SrAuSbSe3 (P21/m)

The starting structure is a calculated one from the Alexandria database (agm005033807).

How was it computed?
PBEsol: plane-wave DFT (our DFT code), gave the structure
PET-OMAD-S: machine-learned potential, relaxed for itself
HISS: hybrid DFT (our DFT code), at the PBEsol geometry

Computing times, on virtual CPUs of a shared AMD EPYC server
Method | k-points | One run
PBEsol (our DFT code) | 4×8×4 | 2.2 min on 1 CPU
r2SCAN (VASP) | 4×8×4 | not given
rMS-RPBEl (VASP) | 4×8×4 | not given
HSE06 (our DFT code) | 4×8×4 | 4 min on 8 CPUs
HISS (our DFT code) | 4×8×4 | 4.6 min on 8 CPUs
PET-OMAD-S | n/a | under 1 s on 1 CPU
One run is the wall time to compute the 12-atom cell from scratch, at fixed geometry with those k-points, plus any analysis of its bands, orbitals and charges, which differs between methods.

HISS tends to make a metal's bands too wide and its moments too large, so a GGA is often nearer to measurement. HISS is a doubly range-separated hybrid on PBE, with exact exchange only at middle range. The density of states is a broadened average over interpolated bands, and can be 20% or more from the value at the Fermi level itself.

What does the calculation predict?
Formation energy (eV/atom): PBEsol gives −0.764, PET-OMAD-S gives −0.758
Volume per atom (Å³): PBEsol gives 24.77, PET-OMAD-S gives 24.90
Bulk modulus (GPa): PBEsol gives 47, PET-OMAD-S gives 45
Density of states within 0.4 eV of E_F (states/eV per atom): PBEsol gives 0.10, HISS gives 0.06
Shear modulus (GPa): PBEsol gives 21, PET-OMAD-S gives 19
Debye temperature from elasticity (K): PBEsol gives 193, PET-OMAD-S gives 186
Highest phonon at Γ (cm⁻¹): PBEsol gives 196, PET-OMAD-S gives 197

It has no band gap in PBEsol, and the states at the Fermi level are mainly Se p and Au d. It has none in HSE06 or HISS either.

What is known of its stability?
At 0 K, PBEsol finds no imaginary vibration at the zone centre.

Where are the atoms?
The crystal is monoclinic (P21/m). Its primitive cell in extended XYZ format, in Å:
12
Lattice="-8.0601 0 1.363 0 -4.0002 0 4.6406 0 8.4344" pbc="T T T"
Se -2.581 -1 8.788
Se -0.838 -3 1.009
Se 1.308 -1 7.753
Se -4.727 -3 2.045
Se -4.161 -1 5.308
Se 0.741 -3 4.489
Sr -6.705 -1 3.441
Sr 3.285 -3 6.356
Sb -2.569 -1 1.857
Sb -0.85 -3 7.94
Au -0.832 -1 4.721
Au -2.588 -3 5.077